Computed properties of Y2IrCo (P4/mmm)

Y2IrCo was built from Sc2IrCo (P4/mmm) by replacing Sc by Y.

VASP relaxed the cell in PBEsol, with PBE PAW potentials (Co, Y_sv, Ir), a 500 eV cutoff, Gaussian smearing of 0.1 eV. A copy was also relaxed with the machine-learned potential PET-OMat-S and revTPSS (VASP).

Computing times, on virtual CPUs of a shared Intel Xeon server
Method | k-points | One run
PBEsol (VASP) | 8×8×12 | not given
revTPSS (VASP) | 8×8×12 | not given
PET-OMat-S | n/a | under 1 s on 1 CPU
PBEsol+DMFT (w2dynamics) | 16×12×12 | 6.7 min on 8 CPUs
One run is the wall time to compute the 4-atom cell from scratch, at fixed geometry with those k-points, plus any analysis of its bands, orbitals and charges, which differs between methods. DMFT's k-points and times are for primitive cells, which can have fewer atoms, and one run covers its bands and all the iterations of its loop.

The anisotropy is the energy with the spins across an axis, as a mean over such directions, less that with them along it. Here that axis is the crystal's main axis of symmetry. It is the spin-orbit part alone, with no dipolar or shape energy, for a perfectly ordered crystal at 0 K, from the magnetic force theorem on a finer k-mesh than the one listed (in the first method, 14×14×19). In tests on 17 metals, PBEsol gave the measured sign for 16, but came within a factor of two for only 10. Bulk Y2IrCo was computed with parallel spins. At its relaxed geometry under PBEsol, the lower of two antiparallel starts ends about 20 meV per magnetic atom higher, and no other order was tried.

{"space_group": "P4/mmm (No. 123)", "abc_angstrom": [4.746, 4.746, 3.334], "angles": [90, 90, 90], "sites": [["Y", "2e", 0, 0.5, 0.5], ["Co", "1a", 0, 0, 0], ["Ir", "1c", 0.5, 0.5, 0]]}

Property | PBEsol | PET-OMat-S | revTPSS
Formation energy (eV/atom) | −0.453 | −0.487 | −0.417
Spin moment per atom (μB) | 0.11 | n/a | 0.15
Volume per atom (Å³) | 18.78 | 19.63 | 19.12
Magnetocrystalline anisotropy (positive for an easy axis), in meV/atom | −0.111 | n/a | n/a

It has no band gap in PBEsol, and the states at the Fermi level are mainly Co d and Ir d. Dynamical mean-field theory (PBEsol+DMFT in w2dynamics; U = 7.3 eV and J = 0.88 eV on Co d) describes the paramagnet at 600 K. Such results depend on U and J. The paramagnet is a Fermi liquid. It has a mass enhancement of 1.9 and no large unscreened d moment.

At 0 K, PET-OMat-S finds no imaginary vibration in a supercell of 64 atoms.